Relaxed structures: AlP

In AlP, one P atom in 18 was replaced by Ge, Sn or Te. All runs used one cell of 36 atoms, in which the atoms and the lattice relaxed.

Ge substituting for P in AlP (P63mc), 1 in 18, spin-polarized, relaxed in PBE (Quantum ESPRESSO):
{"group": "R3m", "cell": {"a": 11.675, "c": 19.275}, "sites": [["Al", "3a", 0, 0, 0.2734], ["Al", "3a", 0, 0, 0.6112], ["Al", "3a", 0, 0, 0.9447], ["Al", "9b", 0.1065, 0.5533, 0.1145], ["Al", "9b", 0.1099, 0.555, 0.7769], ["Al", "9b", 0.111, 0.2221, 0.7781], ["Al", "18c", 0.0001, 0.332, 0.2782], ["Ge", "3a", 0, 0, 0.4], ["P", "3a", 0, 0, 0.0691], ["P", "3a", 0, 0, 0.736], ["P", "9b", 0.1093, 0.5546, 0.2381], ["P", "9b", 0.1095, 0.5547, 0.9005], ["P", "9b", 0.111, 0.5555, 0.5694], ["P", "18c", 0.0007, 0.3339, 0.4025]]}

Te substituting for P in AlP (P63mc), 1 in 18, relaxed in PBE (Quantum ESPRESSO):
{"group": "R3m", "cell": {"a": 11.774, "c": 19.12}, "sites": [["Al", "3a", 0, 0, 0.2616], ["Al", "3a", 0, 0, 0.6104], ["Al", "3a", 0, 0, 0.9448], ["Al", "9b", 0.0858, 0.5429, 0.1157], ["Al", "9b", 0.1105, 0.5552, 0.7769], ["Al", "9b", 0.1107, 0.2213, 0.7779], ["Al", "18c", 0.0007, 0.3348, 0.6109], ["P", "3a", 0, 0, 0.0706], ["P", "3a", 0, 0, 0.7361], ["P", "9b", 0.1069, 0.5534, 0.9018], ["P", "9b", 0.1093, 0.5547, 0.2385], ["P", "9b", 0.1108, 0.2217, 0.9034], ["P", "18c", 0.0033, 0.3342, 0.7361], ["Te", "3a", 0, 0, 0.4024]]}
